Relaxed structures: HfO2

Films of HfO2 with (100) faces were cut to different thicknesses. Each has the bulk's composition, and bare surfaces. The in-plane lattice was held at the bulk's, and all atoms relaxed.

The (100) surface of HfO2 (P42/nmc), 5.4 Å film, relaxed in PBEsol (VASP):
9
Lattice="3.5522 0 0 0 5.1308 0 0 0 16.5671" pbc="T T F"
O 0 3.635 6.437
O 0 1.195 6.556
Hf 1.776 2.552 6.679
Hf 0 0.047 8.284
O 1.776 1.315 8.284
O 1.776 3.885 8.284
Hf 1.776 2.552 9.888
O 0 1.195 10.011
O 0 3.635 10.13
